Crystal record: Au3SbSe4 (P-43m)

Au3SbSe4 was derived from Au3VSe4 (P-43m) by replacing V by Sb.

We optimised the atoms and lattice with plane-wave r2SCAN in our DFT code, keeping the symmetry. For comparison we relaxed it with the hybrid HSE06 (our DFT code), PBEsol (our DFT code) and the machine-learned potential PET-MAD-S 1.6.

Computing times, on virtual CPUs of a shared AMD EPYC server
Method | k-points | One run
r2SCAN (our DFT code) | 6×6×6 | 48 s on 1 CPU
r2SCAN (VASP) | 6×6×6 | not given
PBEsol (our DFT code) | 6×6×6 | 24 s on 1 CPU
TASK (VASP) | 6×6×6 | not given
SCAN (VASP) | 6×6×6 | not given
HSE06 (our DFT code) | 6×6×6 | 41 s on 8 CPUs
PET-MAD-S 1.6 | n/a | under 1 s on 1 CPU
One run is the wall time to compute the 8-atom cell from scratch, at fixed geometry with those k-points, plus any analysis of its bands, orbitals and charges, which differs between methods.

A machine-learned potential finds that this structure, once disturbed, distorts and gains at least 113 meV per atom. HSE06 tends to make a metal's bands too wide and its moments too large, so a GGA is often nearer to measurement. The density of states is a broadened average over interpolated bands, and can be 20% or more from the value at the Fermi level itself.

Property | r2SCAN | HSE06 | PBEsol | PET-MAD-S 1.6
Formation energy (eV/atom) | 0.145 | 0.186 | 0.096 | 0.167
Volume per atom (Å³) | 23.54 | 23.55 | 22.12 | 23.57
Density of states at E_F (states/eV per atom) | 0.71 | 0.64 | 0.62 | n/a
Highest phonon at Γ (cm⁻¹) | 147 | 149 | 158 | 144

It has no band gap in r2SCAN. It has none in HSE06 either.

At 0 K, r2SCAN finds it unstable, with imaginary vibration at the zone centre (down to 35i cm⁻¹). In r2SCAN it is unstable against its elements.

data_Au3SbSe4
_symmetry_space_group_name_H-M 'P-43m'
_symmetry_Int_Tables_number 215
_cell_length_a 5.732
_cell_length_b 5.732
_cell_length_c 5.732
_cell_angle_alpha 90
_cell_angle_beta 90
_cell_angle_gamma 90
loop_
_atom_site_label
_atom_site_fract_x
_atom_site_fract_y
_atom_site_fract_z
Sb1 0.5 0.5 0.5
Se1 0.2019 0.2019 0.2019
Au1 0 0.5 0.5